FePdOSe (Pm)

This crystal was built from CrPdOSe (R3m; itself made from PdCrO2 by substitution) by replacing Cr by Fe.

VASP relaxed the cell in LDA, with PBE PAW potentials (O, Fe, Se, Pd), a 520 eV cutoff, Gaussian smearing of 0.1 eV. That geometry also served for r2SCAN (VASP).

Computing times, on virtual CPUs of a shared server
Method | k-points | One run
LDA (VASP) | 12×7×5 | 2.7 min on 2 CPUs
r2SCAN (VASP) | 12×7×5 | 7.4 min on 4 CPUs
One run is the wall time to compute the 8-atom cell from scratch, at fixed geometry with those k-points, plus any analysis of its bands, orbitals and charges, which differs between methods.

A machine-learned potential finds that this structure, once disturbed, distorts and gains at least 77 meV per atom. The density of states is a broadened average over interpolated bands, and can be 20% or more from the value at the Fermi level itself. The properties listed below are for a state with no moment on Fe.

data_FePdOSe
_symmetry_space_group_name_H-M 'Pm'
_symmetry_Int_Tables_number 6
_cell_length_a 5.032
_cell_length_b 2.98
_cell_length_c 7.038
_cell_angle_alpha 90
_cell_angle_beta 103.67
_cell_angle_gamma 90
loop_
_atom_site_label
_atom_site_fract_x
_atom_site_fract_y
_atom_site_fract_z
O1 0.1156 0 0.3473
Fe1 0.9443 0.5 0.4503
Se1 0.3962 0.5 0.6706
Pd1 0.9966 0 0.0428
O2 0.5898 0.5 0.3052
Fe2 0.5339 0 0.4626
Se2 0.9182 0 0.7053
Pd2 0.5055 0.5 0.0159

Method | Formation energy (eV/atom) | Volume per atom (Å³) | Density of states within 0.4 eV of E_F (states/eV per atom)
LDA | −0.563 | 12.82 | 0.81
r2SCAN | n/a | n/a | 0.66

It has no band gap in LDA, and the states at the Fermi level are mainly Fe d and Pd d.

The machine-learned potential PET-OMat-S relaxes the crystal into a higher symmetry, or very nearly so.